Relaxed structures: Zr2TiS2Se4

In Zr2TiS2Se4, every Ti atom was replaced by V or Sn. Each began in the structure of Zr2TiS2Se4, and the atoms and the lattice relaxed within its symmetry.

Zr2TiS2Se4 (P3m1), relaxed in LDA (VASP):
{"group": "P3m1", "cell": {"a": 3.582, "c": 17.341}, "sites": [["S", "1b", "1/3", "2/3", 0.7512], ["S", "1c", "2/3", "1/3", 0.255], ["Se", "1b", "1/3", "2/3", 0.0984], ["Se", "1b", "1/3", "2/3", 0.4156], ["Se", "1c", "2/3", "1/3", 0.572], ["Se", "1c", "2/3", "1/3", 0.9088], ["Ti", "1a", 0, 0, 0.3274], ["Zr", "1a", 0, 0, 0.0035], ["Zr", "1a", 0, 0, 0.6681]]}

Zr2TiS2Se4 (P3m1), relaxed in HSE06+D3(BJ) (our DFT code):
{"group": "P3m1", "cell": {"a": 3.613, "c": 17.356}, "sites": [["S", "1b", "1/3", "2/3", 0.7511], ["S", "1c", "2/3", "1/3", 0.2551], ["Se", "1b", "1/3", "2/3", 0.0969], ["Se", "1b", "1/3", "2/3", 0.4139], ["Se", "1c", "2/3", "1/3", 0.5741], ["Se", "1c", "2/3", "1/3", 0.9098], ["Ti", "1a", 0, 0, 0.327], ["Zr", "1a", 0, 0, 0.0033], ["Zr", "1a", 0, 0, 0.6689]]}

Zr2VS2Se4 (P3m1), spin-polarized, unstable to distortion according to a learned potential, relaxed in rVV10 (our DFT code):
{"group": "P3m1", "cell": {"a": 3.681, "c": 17.896}, "sites": [["S", "1b", "1/3", "2/3", 0.7485], ["S", "1c", "2/3", "1/3", 0.2587], ["Se", "1b", "1/3", "2/3", 0.0981], ["Se", "1b", "1/3", "2/3", 0.4105], ["Se", "1c", "2/3", "1/3", 0.5736], ["Se", "1c", "2/3", "1/3", 0.9124], ["V", "1a", 0, 0, 0.3251], ["Zr", "1a", 0, 0, 0.0053], ["Zr", "1a", 0, 0, 0.6678]]}

Zr2VS2Se4 (P3m1), spin-polarized, unstable to distortion according to a learned potential, relaxed in LDA (VASP):
{"group": "P3m1", "cell": {"a": 3.546, "c": 17.181}, "sites": [["S", "1b", "1/3", "2/3", 0.7512], ["S", "1c", "2/3", "1/3", 0.2568], ["Se", "1b", "1/3", "2/3", 0.1024], ["Se", "1b", "1/3", "2/3", 0.4136], ["Se", "1c", "2/3", "1/3", 0.5681], ["Se", "1c", "2/3", "1/3", 0.9091], ["V", "1a", 0, 0, 0.327], ["Zr", "1a", 0, 0, 0.0056], ["Zr", "1a", 0, 0, 0.6662]]}

Zr2SnS2Se4 (P3m1), relaxed in rVV10 (our DFT code):
{"group": "P3m1", "cell": {"a": 3.805, "c": 18.158}, "sites": [["S", "1b", "1/3", "2/3", 0.749], ["S", "1c", "2/3", "1/3", 0.2468], ["Se", "1b", "1/3", "2/3", 0.0886], ["Se", "1b", "1/3", "2/3", 0.4187], ["Se", "1c", "2/3", "1/3", 0.583], ["Se", "1c", "2/3", "1/3", 0.9119], ["Sn", "1a", 0, 0, 0.3284], ["Zr", "1a", 0, 0, 0.0003], ["Zr", "1a", 0, 0, 0.6733]]}

Zr2SnS2Se4 (P3m1), relaxed in LDA (VASP):
{"group": "P3m1", "cell": {"a": 3.69, "c": 17.597}, "sites": [["S", "1b", "1/3", "2/3", 0.7511], ["S", "1c", "2/3", "1/3", 0.2454], ["Se", "1b", "1/3", "2/3", 0.0908], ["Se", "1b", "1/3", "2/3", 0.4203], ["Se", "1c", "2/3", "1/3", 0.5806], ["Se", "1c", "2/3", "1/3", 0.91], ["Sn", "1a", 0, 0, 0.3287], ["Zr", "1a", 0, 0, 0.0004], ["Zr", "1a", 0, 0, 0.6727]]}

Zr2SnS2Se4 (P3m1), relaxed in HSE06+D3(BJ) (our DFT code):
{"group": "P3m1", "cell": {"a": 3.7, "c": 17.555}, "sites": [["S", "1b", "1/3", "2/3", 0.7513], ["S", "1c", "2/3", "1/3", 0.2473], ["Se", "1b", "1/3", "2/3", 0.0904], ["Se", "1b", "1/3", "2/3", 0.419], ["Se", "1c", "2/3", "1/3", 0.5808], ["Se", "1c", "2/3", "1/3", 0.9096], ["Sn", "1a", 0, 0, 0.3288], ["Zr", "1a", 0, 0, 0], ["Zr", "1a", 0, 0, 0.6727]]}

Zr2SnS2Se4 (P3m1), held on the lattice of Zr2TiS2Se4, relaxed in r2SCAN+D3(BJ) (our DFT code):
{"group": "P3m1", "cell": {"a": 3.672, "c": 18.011}, "sites": [["S", "1b", "1/3", "2/3", 0.7511], ["S", "1c", "2/3", "1/3", 0.2476], ["Se", "1b", "1/3", "2/3", 0.0892], ["Se", "1b", "1/3", "2/3", 0.4181], ["Se", "1c", "2/3", "1/3", 0.5821], ["Se", "1c", "2/3", "1/3", 0.9104], ["Sn", "1a", 0, 0, 0.3286], ["Zr", "1a", 0, 0, 0.6729], ["Zr", "1a", 0, 0, 0.9999]]}

Zr2SnS2Se4 (P3m1), held on the lattice of Zr2TiS2Se4, relaxed in rVV10 (our DFT code):
{"group": "P3m1", "cell": {"a": 3.707, "c": 18.058}, "sites": [["S", "1b", "1/3", "2/3", 0.752], ["S", "1c", "2/3", "1/3", 0.2451], ["Se", "1b", "1/3", "2/3", 0.091], ["Se", "1b", "1/3", "2/3", 0.4206], ["Se", "1c", "2/3", "1/3", 0.5806], ["Se", "1c", "2/3", "1/3", 0.909], ["Sn", "1a", 0, 0, 0.3285], ["Zr", "1a", 0, 0, 0], ["Zr", "1a", 0, 0, 0.6732]]}

Zr2SnS2Se4 (P3m1), held on the lattice of Zr2TiS2Se4, relaxed in LDA (VASP):
{"group": "P3m1", "cell": {"a": 3.582, "c": 17.341}, "sites": [["S", "1b", "1/3", "2/3", 0.7555], ["S", "1c", "2/3", "1/3", 0.2423], ["Se", "1b", "1/3", "2/3", 0.0944], ["Se", "1b", "1/3", "2/3", 0.4234], ["Se", "1c", "2/3", "1/3", 0.5772], ["Se", "1c", "2/3", "1/3", 0.9057], ["Sn", "1a", 0, 0, 0.3286], ["Zr", "1a", 0, 0, 0.0001], ["Zr", "1a", 0, 0, 0.6728]]}

Zr2SnS2Se4 (P3m1), held on the lattice of Zr2TiS2Se4, relaxed in HSE06+D3(BJ) (our DFT code):
{"group": "P3m1", "cell": {"a": 3.613, "c": 17.358}, "sites": [["S", "1b", "1/3", "2/3", 0.7543], ["S", "1c", "2/3", "1/3", 0.2449], ["Se", "1b", "1/3", "2/3", 0.0931], ["Se", "1b", "1/3", "2/3", 0.4213], ["Se", "1c", "2/3", "1/3", 0.5782], ["Se", "1c", "2/3", "1/3", 0.9069], ["Sn", "1a", 0, 0, 0.3287], ["Zr", "1a", 0, 0, 0], ["Zr", "1a", 0, 0, 0.6727]]}
